Relaxed structures: MgZrPdCu

One point defect at a time was put into MgZrPdCu: Pd-on-Mg antisite; Zr vacancy; Mg-on-Pd antisite. The perfect cell has 32 atoms. Its lattice was held, and the atoms relaxed.

MgZrPdCu (F-43m), relaxed in PBEsol:
{"group": "F-43m", "cell": {"a": 6.406}, "sites": [["Cu", "4c", 0.25, 0.25, 0.25], ["Mg", "4a", 0, 0, 0], ["Pd", "4d", 0.25, 0.25, 0.75], ["Zr", "4b", 0, 0, 0.5]]}

A neutral Pd-on-Mg antisite in MgZrPdCu (F-43m), 32-atom cell, relaxed in r2SCAN:
{"group": "F-43m", "cell": {"a": 12.896}, "sites": [["Cu", "16e", 0.1234, 0.1234, 0.3766], ["Cu", "16e", 0.1262, 0.1262, 0.8738], ["Mg", "4b", 0, 0, 0.5], ["Mg", "24g", 0.0009, 0.25, 0.75], ["Pd", "4a", 0, 0, 0], ["Pd", "16e", 0.1237, 0.1237, 0.6237], ["Pd", "16e", 0.1292, 0.1292, 0.1292], ["Zr", "4c", 0.25, 0.25, 0.25], ["Zr", "4d", 0.25, 0.25, 0.75], ["Zr", "24f", 0, 0, 0.2436]]}

A neutral Pd-on-Mg antisite in MgZrPdCu (F-43m), 32-atom cell, relaxed in PBEsol:
{"group": "F-43m", "cell": {"a": 12.812}, "sites": [["Cu", "16e", 0.1235, 0.1235, 0.3765], ["Cu", "16e", 0.1258, 0.1258, 0.8742], ["Mg", "4b", 0, 0, 0.5], ["Mg", "24g", 0.0009, 0.25, 0.75], ["Pd", "4a", 0, 0, 0], ["Pd", "16e", 0.1237, 0.1237, 0.6237], ["Pd", "16e", 0.1288, 0.1288, 0.1288], ["Zr", "4c", 0.25, 0.25, 0.25], ["Zr", "4d", 0.25, 0.25, 0.75], ["Zr", "24f", 0, 0, 0.2437]]}

A neutral Zr vacancy in MgZrPdCu (F-43m), 32-atom cell, relaxed in r2SCAN:
{"group": "Imm2", "cell": {"a": 9.119, "b": 9.119, "c": 12.896}, "sites": [["Cu", "4c", 0.1691, 0.5, 0.3414], ["Cu", "4c", 0.2452, 0.5, 0.8793], ["Cu", "4d", 0, 0.2351, 0.1189], ["Cu", "4d", 0, 0.2436, 0.6294], ["Mg", "2a", 0, 0, 0.0009], ["Mg", "2a", 0, 0, 0.4964], ["Mg", "2b", 0, 0.5, 0.0187], ["Mg", "2b", 0, 0.5, 0.5105], ["Mg", "8e", 0.2483, 0.2532, 0.246], ["Pd", "4c", 0.2292, 0, 0.6183], ["Pd", "4c", 0.2458, 0, 0.1308], ["Pd", "4d", 0, 0.2564, 0.3706], ["Pd", "4d", 0, 0.2575, 0.8824], ["Zr", "2a", 0, 0, 0.2549], ["Zr", "2a", 0, 0, 0.7624], ["Zr", "2b", 0, 0.5, 0.7532], ["Zr", "8e", 0.2474, 0.2593, 0.4952]]}

A neutral Zr vacancy in MgZrPdCu (F-43m), 32-atom cell, relaxed in PBEsol:
{"group": "Imm2", "cell": {"a": 9.059, "b": 9.059, "c": 12.812}, "sites": [["Cu", "4c", 0.1959, 0.5, 0.3516], ["Cu", "4c", 0.241, 0.5, 0.8791], ["Cu", "4d", 0, 0.2316, 0.1184], ["Cu", "4d", 0, 0.2427, 0.629], ["Mg", "2a", 0, 0, 0.494], ["Mg", "2a", 0, 0, 0.9969], ["Mg", "2b", 0, 0.5, 0.0208], ["Mg", "2b", 0, 0.5, 0.5085], ["Mg", "8e", 0.2474, 0.2532, 0.2458], ["Pd", "4c", 0.2284, 0, 0.618], ["Pd", "4c", 0.2434, 0, 0.1293], ["Pd", "4d", 0, 0.2591, 0.8809], ["Pd", "4d", 0, 0.2629, 0.3696], ["Zr", "2a", 0, 0, 0.256], ["Zr", "2a", 0, 0, 0.761], ["Zr", "2b", 0, 0.5, 0.7504], ["Zr", "8e", 0.2472, 0.2571, 0.4956]]}

A neutral Mg-on-Pd antisite in MgZrPdCu (F-43m), 32-atom cell, relaxed in r2SCAN:
{"group": "F-43m", "cell": {"a": 12.896}, "sites": [["Cu", "4a", 0, 0, 0], ["Cu", "4b", 0, 0, 0.5], ["Cu", "24g", 0.007, 0.25, 0.75], ["Mg", "4d", 0.25, 0.25, 0.75], ["Mg", "16e", 0.1223, 0.1223, 0.6223], ["Mg", "16e", 0.1261, 0.1261, 0.1261], ["Pd", "4c", 0.25, 0.25, 0.25], ["Pd", "24f", 0, 0, 0.2523], ["Zr", "16e", 0.1203, 0.1203, 0.8797], ["Zr", "16e", 0.1259, 0.1259, 0.3741]]}

A neutral Mg-on-Pd antisite in MgZrPdCu (F-43m), 32-atom cell, relaxed in PBEsol:
{"group": "F-43m", "cell": {"a": 12.812}, "sites": [["Cu", "4a", 0, 0, 0], ["Cu", "4b", 0, 0, 0.5], ["Cu", "24g", 0.0064, 0.25, 0.75], ["Mg", "4d", 0.25, 0.25, 0.75], ["Mg", "16e", 0.1222, 0.1222, 0.6222], ["Mg", "16e", 0.1261, 0.1261, 0.1261], ["Pd", "4c", 0.25, 0.25, 0.25], ["Pd", "24f", 0, 0, 0.2521], ["Zr", "16e", 0.1205, 0.1205, 0.8795], ["Zr", "16e", 0.1259, 0.1259, 0.3741]]}
